Relaxed structures: MgCdZn2O4

In MgCdZn2O4, one Zn atom in 8 was replaced by Mn, Ni or Sn. All runs used one cell of 32 atoms, in which the atoms and the lattice relaxed.

MgCdZn2O4 (Amm2), relaxed in r2SCAN (VASP):
{"group": "Amm2", "cell": {"a": 3.321, "b": 7.856, "c": 8.274}, "sites": [["Cd", "2b", 0.5, 0, 0.8186], ["Mg", "2b", 0.5, 0, 0.1844], ["O", "2a", 0, 0, 0.3138], ["O", "2a", 0, 0, 0.6582], ["O", "4e", 0.5, 0.1889, 0.02], ["Zn", "4d", 0, 0.1795, 0.4925]]}

Mn substituting for Zn in MgCdZn2O4 (Amm2), 1 in 8, spin-polarized, relaxed in r2SCAN (VASP):
32
Lattice="7.8716 -0.0525 0 0.055 -8.2691 0 -3.9083 -4.1083 -6.6652" pbc="T T T"
Cd 4.044 -10.941 -4.997
Mg 0.04 -9.777 -4.994
O -1.448 -8.425 -5.008
O 1.53 -8.422 -4.999
Cd 0.042 -6.758 -5.003
Mg 3.985 -5.703 -4.988
O -2.406 -4.286 -4.999
O 2.504 -4.352 -4.941
O 3.977 -9.611 -3.34
Zn 2.574 -8.234 -3.343
Zn 5.397 -8.243 -3.347
O 3.993 -6.763 -3.321
O 0.013 -5.45 -3.325
Zn -1.389 -4.074 -3.322
Zn 1.434 -4.083 -3.319
O 0.03 -2.602 -3.344
O 6.467 -8.513 -1.724
O 1.557 -8.447 -1.666
Cd 0.08 -6.78 -1.669
Mg 3.948 -5.669 -1.671
O 2.461 -4.317 -1.657
O 5.438 -4.314 -1.666
Cd 3.951 -2.65 -1.662
Mg 0.022 -1.542 -1.677
Zn 2.581 -8.232 0
Mn 5.454 -8.17 0
O 3.945 -6.719 0
O 7.877 -5.508 0
Zn 1.428 -4.085 0
Zn 6.475 -4.127 0
O 0.021 -2.599 0
O 3.958 -1.318 0

Mn substituting for Zn in MgCdZn2O4 (Amm2), 1 in 8, spin-polarized, relaxed in PBEsol (VASP):
32
Lattice="7.8517 -0.0362 0 0.0378 -8.2651 0 -3.907 -4.1144 -6.6577" pbc="T T T"
Cd 3.988 -10.929 -4.994
Mg 0.028 -9.776 -4.987
O -1.456 -8.413 -5.001
O 1.514 -8.41 -4.992
Cd 0.028 -6.753 -5.005
Mg 3.962 -5.698 -4.986
O -2.415 -4.281 -4.999
O 2.469 -4.342 -4.957
O 3.949 -9.606 -3.334
Zn 2.547 -8.222 -3.332
Zn 5.367 -8.234 -3.343
O 3.967 -6.761 -3.317
O 0.004 -5.456 -3.324
Zn -1.398 -4.071 -3.326
Zn 1.422 -4.083 -3.315
O 0.022 -2.61 -3.341
O 6.413 -8.493 -1.701
O 1.53 -8.432 -1.658
Cd 0.043 -6.778 -1.664
Mg 3.935 -5.661 -1.67
O 2.451 -4.298 -1.657
O 5.421 -4.296 -1.666
Cd 3.935 -2.639 -1.653
Mg 0.017 -1.547 -1.672
Zn 2.558 -8.213 0
Mn 5.424 -8.159 0
O 3.944 -6.724 0
O 7.855 -5.491 0
Zn 1.419 -4.079 0
Zn 6.449 -4.109 0
O 0.014 -2.607 0
O 3.984 -1.288 0

Ni substituting for Zn in MgCdZn2O4 (Amm2), 1 in 8, spin-polarized, relaxed in r2SCAN (VASP):
32
Lattice="7.8725 -0.0667 0 0.0699 -8.2699 0 -3.9013 -4.1016 -6.6116" pbc="T T T"
Cd 4.012 -10.977 -4.952
O 1.559 -8.428 -4.961
Cd 0.114 -6.738 -4.987
Mg 3.983 -5.724 -4.965
O 2.475 -4.395 -4.994
O -2.427 -4.283 -4.953
Mg 0.059 -9.765 -4.95
O -1.405 -8.39 -4.943
O 4.002 -9.62 -3.319
Zn 5.423 -8.254 -3.284
Zn 2.6 -8.245 -3.301
O 4.01 -6.773 -3.291
O 0.031 -5.451 -3.293
Zn -1.371 -4.077 -3.311
Zn 1.452 -4.086 -3.327
O 0.039 -2.605 -3.321
O 1.545 -8.451 -1.658
Cd 0.04 -6.809 -1.659
Mg 3.961 -5.663 -1.662
O 2.496 -4.288 -1.668
O 5.46 -4.327 -1.65
O 6.446 -8.563 -1.618
Cd 4.016 -2.636 -1.625
Mg 0.011 -1.556 -1.646
Zn 2.568 -8.216 0
Ni 5.393 -8.147 0
O 3.936 -6.722 0
O 7.913 -5.54 0
Zn 6.513 -4.156 0
Zn 1.46 -4.102 0
O 0.055 -2.631 0
O 3.965 -1.256 0

Ni substituting for Zn in MgCdZn2O4 (Amm2), 1 in 8, spin-polarized, relaxed in PBEsol (VASP):
32
Lattice="7.871 -0.0494 0 0.0517 -8.2673 0 -3.9097 -4.109 -6.5948" pbc="T T T"
O 1.545 -8.421 -4.952
Cd 0.105 -6.736 -4.979
Mg 3.968 -5.719 -4.955
O 2.454 -4.378 -5.003
Cd 3.968 -10.963 -4.941
Mg 0.047 -9.768 -4.938
O -1.413 -8.377 -4.924
O -2.447 -4.281 -4.937
O 3.985 -9.611 -3.307
Zn 2.577 -8.235 -3.29
Zn 5.404 -8.241 -3.276
O 3.991 -6.774 -3.283
O 0.024 -5.453 -3.288
Zn -1.384 -4.077 -3.304
Zn 1.442 -4.083 -3.319
O 0.03 -2.616 -3.311
O 1.514 -8.439 -1.657
Cd 0.007 -6.805 -1.653
Mg 3.956 -5.659 -1.657
O 2.497 -4.268 -1.671
O 6.415 -8.537 -1.592
O 5.455 -4.312 -1.642
Cd 4.014 -2.627 -1.616
Mg 0.007 -1.561 -1.64
Zn 2.529 -8.198 0
Ni 5.364 -8.136 0
O 3.916 -6.733 0
O 0.053 -5.47 0
Zn 1.467 -4.097 0
Zn 6.515 -4.144 0
O 0.055 -2.643 0
O 3.966 -1.228 0

Sn substituting for Zn in MgCdZn2O4 (Amm2), 1 in 8, relaxed in r2SCAN (VASP):
32
Lattice="7.9069 -0.1823 0 0.1904 -8.2566 0 -3.8583 -4.0372 -6.6655" pbc="T T T"
Cd 4.08 -11.058 -5.036
Mg 0.168 -9.68 -4.98
O 1.731 -8.412 -5.031
O -1.207 -8.232 -4.986
Cd 0.418 -6.633 -5.012
Mg 4.094 -5.858 -4.963
O -2.451 -4.214 -4.974
O 2.43 -4.733 -4.888
O 4.073 -9.694 -3.408
Zn 5.531 -8.34 -3.436
Zn -1.348 -4.08 -3.356
O 0.107 -2.632 -3.406
Zn 2.701 -8.299 -3.31
O 4.156 -6.852 -3.259
O 0.024 -5.475 -3.257
Zn 1.482 -4.121 -3.229
O 6.479 -8.952 -1.778
O 1.598 -8.433 -1.692
Mg 4.027 -5.643 -1.686
O 2.651 -4.195 -1.68
Cd 4.276 -2.596 -1.654
Mg 0.045 -1.639 -1.702
Cd 0.031 -6.838 -1.629
O 5.589 -4.374 -1.634
Zn 2.565 -8.221 0
Sn 5.663 -8.038 0
O 3.872 -6.689 0
O 0.279 -5.439 0
Zn 6.703 -4.329 0
Zn 1.639 -4.042 0
O 0.155 -2.618 0
O 3.978 -1.187 0

Sn substituting for Zn in MgCdZn2O4 (Amm2), 1 in 8, relaxed in PBEsol (VASP):
32
Lattice="7.911 -0.1715 0 0.1794 -8.2438 0 -3.8658 -4.0361 -6.6741" pbc="T T T"
Cd 4.092 -11.04 -5.034
Mg 0.149 -9.669 -4.982
O 1.71 -8.388 -5.031
O -1.237 -8.222 -5.002
Cd 0.374 -6.632 -5.019
Mg 4.093 -5.845 -4.973
O -2.436 -4.218 -4.982
O 2.458 -4.669 -4.884
O 4.077 -9.677 -3.408
Zn 5.526 -8.312 -3.434
Zn -1.35 -4.075 -3.354
O 0.098 -2.633 -3.407
Zn 2.695 -8.283 -3.32
O 4.143 -6.84 -3.268
O 0.032 -5.469 -3.266
Zn 1.48 -4.104 -3.24
O 6.503 -8.876 -1.79
O 1.609 -8.426 -1.692
Mg 4.015 -5.633 -1.692
O 2.628 -4.186 -1.673
Cd 4.24 -2.596 -1.655
Mg 0.048 -1.638 -1.701
Cd 0.047 -6.832 -1.64
O 5.576 -4.352 -1.643
Zn 2.568 -8.216 0
Sn 5.662 -8.008 0
O 3.874 -6.681 0
O 0.238 -5.447 0
Zn 6.675 -4.313 0
Zn 1.608 -4.049 0
O 0.134 -2.627 0
O 3.996 -1.195 0
